Relaxed structures: Al2PAs

One point defect at a time was put into Al2PAs: P vacancy; Al vacancy (next to 1 As and 3 P); As-on-Al antisite (next to 1 As and 3 P). The perfect cell has 28 atoms. Its lattice was held, and the atoms relaxed.

A neutral P vacancy in Al2PAs (R3m), 28-atom cell, spin-polarized, relaxed in PBE (GPAW):
{"group": "R3", "cell": {"a": 10.517, "c": 19.48}, "sites": [["Al", "3a", 0, 0, 0.2888], ["Al", "3a", 0, 0, 0.7543], ["Al", "9b", 0.0452, 0.2387, 0.4512], ["Al", "9b", 0.0463, 0.2337, 0.9521], ["Al", "9b", 0.1419, 0.7144, 0.7856], ["Al", "9b", 0.1438, 0.715, 0.2945], ["As", "3a", 0, 0, 0.1624], ["As", "9b", 0.0455, 0.2269, 0.8226], ["As", "9b", 0.1446, 0.7121, 0.1655], ["P", "9b", 0.043, 0.2371, 0.3277], ["P", "9b", 0.1436, 0.7134, 0.6622]]}

A neutral As-on-Al antisite (next to 1 As and 3 P) in Al2PAs (R3m), 28-atom cell, relaxed in PBE (GPAW):
{"group": "R3", "cell": {"a": 10.517, "c": 19.48}, "sites": [["Al", "3a", 0, 0, 0.4971], ["Al", "9b", 0.0437, 0.2344, 0.6698], ["Al", "9b", 0.0483, 0.2403, 0.1642], ["Al", "9b", 0.1401, 0.7148, 0.4971], ["Al", "9b", 0.1429, 0.7107, 0.0019], ["As", "3a", 0, 0, 0.0035], ["As", "3a", 0, 0, 0.8705], ["As", "9b", 0.0478, 0.2372, 0.5428], ["As", "9b", 0.1439, 0.7141, 0.8748], ["P", "3a", 0, 0, 0.3747], ["P", "9b", 0.0519, 0.2545, 0.0426], ["P", "9b", 0.1405, 0.711, 0.3748]]}
